Relaxed structures: Hf2Pt3Cu3

Hydrostatic pressure was applied to Hf2Pt3Cu3. The atoms and the lattice relaxed at each pressure.

Hf2Pt3Cu3 (Pmmm), at 1.5 GPa, relaxed in r2SCAN (VASP):
{"group": "Pmmm", "cell": {"a": 3.953, "b": 4.005, "c": 7.635}, "sites": [["Cu", "1e", 0, 0.5, 0], ["Cu", "2t", 0.5, 0.5, 0.2468], ["Hf", "2q", 0, 0, 0.2491], ["Pt", "1b", 0.5, 0, 0], ["Pt", "1d", 0.5, 0, 0.5], ["Pt", "1g", 0, 0.5, 0.5]]}

Hf2Pt3Cu3 (Pmmm), at 1.5 GPa, relaxed in PBEsol (VASP):
{"group": "Pmmm", "cell": {"a": 3.93, "b": 3.972, "c": 7.615}, "sites": [["Cu", "1e", 0, 0.5, 0], ["Cu", "2t", 0.5, 0.5, 0.2474], ["Hf", "2q", 0, 0, 0.2489], ["Pt", "1b", 0.5, 0, 0], ["Pt", "1d", 0.5, 0, 0.5], ["Pt", "1g", 0, 0.5, 0.5]]}

Hf2Pt3Cu3 (Pmmm), at 3 GPa, relaxed in r2SCAN (VASP):
{"group": "Pmmm", "cell": {"a": 3.944, "b": 3.993, "c": 7.62}, "sites": [["Cu", "1e", 0, 0.5, 0], ["Cu", "2t", 0.5, 0.5, 0.2466], ["Hf", "2q", 0, 0, 0.249], ["Pt", "1b", 0.5, 0, 0], ["Pt", "1d", 0.5, 0, 0.5], ["Pt", "1g", 0, 0.5, 0.5]]}

Hf2Pt3Cu3 (Pmmm), at 3 GPa, relaxed in PBEsol (VASP):
{"group": "Pmmm", "cell": {"a": 3.922, "b": 3.96, "c": 7.598}, "sites": [["Cu", "1e", 0, 0.5, 0], ["Cu", "2t", 0.5, 0.5, 0.2473], ["Hf", "2q", 0, 0, 0.2487], ["Pt", "1b", 0.5, 0, 0], ["Pt", "1d", 0.5, 0, 0.5], ["Pt", "1g", 0, 0.5, 0.5]]}

Hf2Pt3Cu3 (Pmmm), at 4.5 GPa, relaxed in r2SCAN (VASP):
{"group": "Pmmm", "cell": {"a": 3.936, "b": 3.981, "c": 7.604}, "sites": [["Cu", "1e", 0, 0.5, 0], ["Cu", "2t", 0.5, 0.5, 0.2465], ["Hf", "2q", 0, 0, 0.2488], ["Pt", "1b", 0.5, 0, 0], ["Pt", "1d", 0.5, 0, 0.5], ["Pt", "1g", 0, 0.5, 0.5]]}

Hf2Pt3Cu3 (Pmmm), at 4.5 GPa, relaxed in PBEsol (VASP):
{"group": "Pmmm", "cell": {"a": 3.914, "b": 3.949, "c": 7.583}, "sites": [["Cu", "1e", 0, 0.5, 0], ["Cu", "2t", 0.5, 0.5, 0.2472], ["Hf", "2q", 0, 0, 0.2486], ["Pt", "1b", 0.5, 0, 0], ["Pt", "1d", 0.5, 0, 0.5], ["Pt", "1g", 0, 0.5, 0.5]]}

Hf2Pt3Cu3 (Pmmm), at 6 GPa, relaxed in r2SCAN (VASP):
{"group": "Pmmm", "cell": {"a": 3.928, "b": 3.97, "c": 7.589}, "sites": [["Cu", "1e", 0, 0.5, 0], ["Cu", "2t", 0.5, 0.5, 0.2465], ["Hf", "2q", 0, 0, 0.2487], ["Pt", "1b", 0.5, 0, 0], ["Pt", "1d", 0.5, 0, 0.5], ["Pt", "1g", 0, 0.5, 0.5]]}

Hf2Pt3Cu3 (Pmmm), at 6 GPa, relaxed in PBEsol (VASP):
{"group": "Pmmm", "cell": {"a": 3.905, "b": 3.938, "c": 7.57}, "sites": [["Cu", "1e", 0, 0.5, 0], ["Cu", "2t", 0.5, 0.5, 0.2471], ["Hf", "2q", 0, 0, 0.2485], ["Pt", "1b", 0.5, 0, 0], ["Pt", "1d", 0.5, 0, 0.5], ["Pt", "1g", 0, 0.5, 0.5]]}
